Relaxed structures: WSe2

In WSe2, every Se atom was replaced by S or Te. Each began in the structure of WSe2, and the atoms and the lattice relaxed within its symmetry.

WSe2 (P63/mmc), relaxed in rVV10 (Quantum ESPRESSO):
{"group": "P6_3/mmc", "cell": {"a": 3.345, "c": 13.106}, "sites": [["Se", "4f", "1/3", "2/3", 0.6208], ["W", "2c", "1/3", "2/3", 0.25]]}

WSe2 (P63/mmc), relaxed in LDA+SOC (our DFT code):
{"group": "P6_3/mmc", "cell": {"a": 3.249, "c": 12.816}, "sites": [["Se", "4f", "1/3", "2/3", 0.6199], ["W", "2c", "1/3", "2/3", 0.25]]}

WTe2 (P63/mmc), relaxed in rVV10 (Quantum ESPRESSO):
{"group": "P6_3/mmc", "cell": {"a": 3.594, "c": 14.216}, "sites": [["Te", "4f", "1/3", "2/3", 0.6213], ["W", "2c", "1/3", "2/3", 0.25]]}

WTe2 (P63/mmc), relaxed in LDA+SOC (our DFT code):
{"group": "P6_3/mmc", "cell": {"a": 3.476, "c": 13.818}, "sites": [["Te", "4f", "1/3", "2/3", 0.6194], ["W", "2c", "1/3", "2/3", 0.25]]}

WS2 (P63/mmc), held on the lattice of WSe2, relaxed in rVV10 (Quantum ESPRESSO):
{"group": "P6_3/mmc", "cell": {"a": 3.344, "c": 13.107}, "sites": [["S", "4f", "1/3", "2/3", 0.6319], ["W", "2c", "1/3", "2/3", 0.25]]}

WS2 (P63/mmc), held on the lattice of WSe2, relaxed in rev-vdW-DF2 (CP2K):
{"group": "P6_3/mmc", "cell": {"a": 3.317, "c": 13.205}, "sites": [["S", "4f", "1/3", "2/3", 0.6338], ["W", "2c", "1/3", "2/3", 0.25]]}
